Relaxed structures: MnZnGa4O8

Biaxial strain was applied to MnZnGa4O8 in the (111) plane. Positive strain is tensile. The atoms and the rest of the lattice relaxed, so that the only stress is the imposed one.

MnZnGa4O8 (F-43m), spin-polarized, relaxed in r2SCAN (VASP):
{"group": "F-43m", "cell": {"a": 8.404}, "sites": [["Ga", "16e", 0.1248, 0.1248, 0.8752], ["Mn", "4c", 0.25, 0.25, 0.25], ["O", "16e", 0.1114, 0.1114, 0.1114], ["O", "16e", 0.1368, 0.1368, 0.6368], ["Zn", "4b", 0, 0, 0.5]]}

MnZnGa4O8 (F-43m), -2% biaxial strain in the (111) plane, spin-polarized, relaxed in r2SCAN (VASP):
{"group": "R3m", "cell": {"a": 5.824, "c": 14.774}, "sites": [["Ga", "3a", 0, 0, 0.8754], ["Ga", "9b", 0.1667, 0.3334, 0.7083], ["Mn", "3a", 0, 0, 0.2462], ["O", "3a", 0, 0, 0.1106], ["O", "3a", 0, 0, 0.6372], ["O", "9b", 0.034, 0.517, 0.6296], ["O", "9b", 0.1818, 0.3635, 0.4549], ["Zn", "3a", 0, 0, 0.5025]]}

MnZnGa4O8 (F-43m), -2% biaxial strain in the (111) plane, spin-polarized, relaxed in PBEsol (VASP):
{"group": "R3m", "cell": {"a": 5.819, "c": 14.769}, "sites": [["Ga", "3a", 0, 0, 0.1247], ["Ga", "9b", 0.1667, 0.3333, 0.9583], ["Mn", "3a", 0, 0, 0.754], ["O", "3a", 0, 0, 0.363], ["O", "3a", 0, 0, 0.8889], ["O", "9b", 0.0297, 0.5149, 0.8784], ["O", "9b", 0.1828, 0.3655, 0.704], ["Zn", "3a", 0, 0, 0.4973]]}

MnZnGa4O8 (F-43m), -1% biaxial strain in the (111) plane, spin-polarized, relaxed in r2SCAN (VASP):
{"group": "R3m", "cell": {"a": 5.883, "c": 14.667}, "sites": [["Ga", "3a", 0, 0, 0.1247], ["Ga", "9b", 0.0003, 0.5001, 0.6251], ["Mn", "3a", 0, 0, 0.7521], ["O", "3a", 0, 0, 0.363], ["O", "3a", 0, 0, 0.8891], ["O", "9b", 0.0308, 0.5154, 0.8786], ["O", "9b", 0.1842, 0.3683, 0.7038], ["Zn", "3a", 0, 0, 0.4987]]}

MnZnGa4O8 (F-43m), -1% biaxial strain in the (111) plane, spin-polarized, relaxed in PBEsol (VASP):
{"group": "R3m", "cell": {"a": 5.878, "c": 14.656}, "sites": [["Ga", "3a", 0, 0, 0.8752], ["Ga", "9b", 0.1667, 0.3335, 0.7083], ["Mn", "3a", 0, 0, 0.248], ["O", "3a", 0, 0, 0.1116], ["O", "3a", 0, 0, 0.6368], ["O", "9b", 0.0333, 0.5167, 0.6293], ["O", "9b", 0.1818, 0.3636, 0.4547], ["Zn", "3a", 0, 0, 0.5013]]}

MnZnGa4O8 (F-43m), +1% biaxial strain in the (111) plane, spin-polarized, relaxed in r2SCAN (VASP):
{"group": "R3m", "cell": {"a": 6.002, "c": 14.448}, "sites": [["Ga", "3a", 0, 0, 0.1249], ["Ga", "9b", 0.0007, 0.5004, 0.6251], ["Mn", "3a", 0, 0, 0.7481], ["O", "3a", 0, 0, 0.3635], ["O", "3a", 0, 0, 0.8881], ["O", "9b", 0.0319, 0.516, 0.8792], ["O", "9b", 0.1853, 0.3705, 0.7038], ["Zn", "3a", 0, 0, 0.5011]]}

MnZnGa4O8 (F-43m), +1% biaxial strain in the (111) plane, spin-polarized, relaxed in PBEsol (VASP):
{"group": "R3m", "cell": {"a": 5.997, "c": 14.434}, "sites": [["Ga", "3a", 0, 0, 0.125], ["Ga", "9b", 0.0005, 0.5002, 0.6251], ["Mn", "3a", 0, 0, 0.7481], ["O", "3a", 0, 0, 0.3637], ["O", "3a", 0, 0, 0.8874], ["O", "9b", 0.0314, 0.5157, 0.8791], ["O", "9b", 0.1843, 0.3687, 0.704], ["Zn", "3a", 0, 0, 0.5012]]}

MnZnGa4O8 (F-43m), +2% biaxial strain in the (111) plane, spin-polarized, relaxed in r2SCAN (VASP):
{"group": "R3m", "cell": {"a": 6.062, "c": 14.34}, "sites": [["Ga", "3a", 0, 0, 0.125], ["Ga", "9b", 0.0008, 0.5004, 0.6251], ["Mn", "3a", 0, 0, 0.7464], ["O", "3a", 0, 0, 0.3638], ["O", "3a", 0, 0, 0.8876], ["O", "9b", 0.0326, 0.5163, 0.8795], ["O", "9b", 0.1857, 0.3714, 0.7038], ["Zn", "3a", 0, 0, 0.5023]]}

MnZnGa4O8 (F-43m), +2% biaxial strain in the (111) plane, spin-polarized, relaxed in PBEsol (VASP):
{"group": "R3m", "cell": {"a": 6.056, "c": 14.324}, "sites": [["Ga", "3a", 0, 0, 0.125], ["Ga", "9b", 0.0006, 0.5003, 0.6251], ["Mn", "3a", 0, 0, 0.7463], ["O", "3a", 0, 0, 0.3639], ["O", "3a", 0, 0, 0.8869], ["O", "9b", 0.0321, 0.516, 0.8794], ["O", "9b", 0.1848, 0.3696, 0.704], ["Zn", "3a", 0, 0, 0.5024]]}

MnZnGa4O8 (F-43m), +2% biaxial strain in the (111) plane, other dimensions held, spin-polarized, relaxed in r2SCAN (VASP):
{"group": "R3m", "cell": {"a": 6.062, "c": 14.557}, "sites": [["Ga", "3a", 0, 0, 0.1249], ["Ga", "9b", 0.0008, 0.5004, 0.6251], ["Mn", "3a", 0, 0, 0.7481], ["O", "3a", 0, 0, 0.3632], ["O", "3a", 0, 0, 0.8883], ["O", "9b", 0.033, 0.5165, 0.8794], ["O", "9b", 0.1857, 0.3714, 0.7037], ["Zn", "3a", 0, 0, 0.501]]}

MnZnGa4O8 (F-43m), +2% biaxial strain in the (111) plane, other dimensions held, spin-polarized, relaxed in PBEsol (VASP):
{"group": "R3m", "cell": {"a": 6.056, "c": 14.544}, "sites": [["Ga", "3a", 0, 0, 0.1249], ["Ga", "9b", 0.0006, 0.5003, 0.6251], ["Mn", "3a", 0, 0, 0.748], ["O", "3a", 0, 0, 0.3634], ["O", "3a", 0, 0, 0.8876], ["O", "9b", 0.0325, 0.5162, 0.8793], ["O", "9b", 0.1848, 0.3695, 0.7039], ["Zn", "3a", 0, 0, 0.5012]]}
